Crystal record: Ti4SiC2N3 (R3m)

This crystal was modelled from Ti4CrC2N3 (R3m; itself made from TiN by substitution) by replacing Cr by V, then replacing V by Si.

How was it computed?
The geometry is from r2SCAN (VASP, 520 eV cutoff) under symmetry constraints. Single-point runs followed with RPA@r2SCAN (VASP). Values from PBEsol (VASP) follow a separate relaxation.

Computing times, on virtual CPUs of a shared Intel Xeon server
Method | k-points | One run
r2SCAN (VASP) | 12×12×12 | not given
PBEsol (VASP) | 12×12×12 | not given
RPA@r2SCAN (VASP) | n/a | not given
PBEsol+DMFT (w2dynamics) | 14×14×14 | 23 min on 16 CPUs
One run is the wall time to compute the 10-atom cell from scratch, at fixed geometry with those k-points, plus any analysis of its bands, orbitals and charges, which differs between methods. The RPA's time for a cell covers about twenty starts of its program, on the primitive cell and several k-meshes, which count as one run. DMFT's k-points and times are for primitive cells, which can have fewer atoms, and one run covers its bands and all the iterations of its loop.

The formation energy's elemental references include diamond-cubic C. The RPA's numerical error is about 5 meV per atom in a crystal with a clear gap and 15 in one without, or at times three times that, so it doesn't resolve smaller differences. Optical values are for the mean permittivity over polarisations, from direct transitions, broadened by 0.1 eV or more, and lack excitons, local fields and phonons. They have a k-mesh of their own (16×16×16), which can leave them a few per cent off. Free electrons have Gaussian fillings of 0.2 eV here, and an assumed damping of 0.1 eV. In tests on known metals, the reflectance of orange or red light was typically 5 points off, but up to 30 in coloured ones such as copper and gold.

Where are the atoms?
The crystal is trigonal (R3m). Its primitive cell in extended XYZ format, in Å:
10
Lattice="-2.9546 0 0 1.4773 -2.5588 0 1.4773 0.8529 12.5352" pbc="T T T"
C 0 0 3.791
C 0 -1.706 1.196
N 0 0 11.025
N 0 -1.706 9.017
N 1.477 -0.853 6.308
Ti 0 0 0.059
Ti 0 0 7.469
Ti 0 -1.706 5.01
Ti -1.477 -0.853 2.506
Si 1.477 -0.853 10.027

What is known of its stability?
At 0 K, the machine-learned potential PET-OMat-S finds no imaginary vibration in a supercell of 40 atoms.

What does the calculation predict?
Formation energy (eV/atom): r2SCAN gives −1.227, PBEsol gives −1.208, RPA@r2SCAN gives −1.082
Volume per atom (Å³): r2SCAN gives 9.48, PBEsol gives 9.29
Reflectance at 589 nm (%): r2SCAN gives 31.7, PBEsol gives 32.9
Refractive index at 589 nm: r2SCAN gives 1.80, PBEsol gives 2.26

It has no band gap in r2SCAN, and the states at the Fermi level are mainly Ti d. Dynamical mean-field theory (PBEsol+DMFT in w2dynamics; U = 4.6 eV and J = 0.57 eV on Ti d; a static U of 6 eV on N p) describes the paramagnet at 600 K. Such results depend on U and J, and some true Mott insulators stay metals. The paramagnet is a Fermi liquid. It has a mass enhancement of 1.2 and no large unscreened d moment.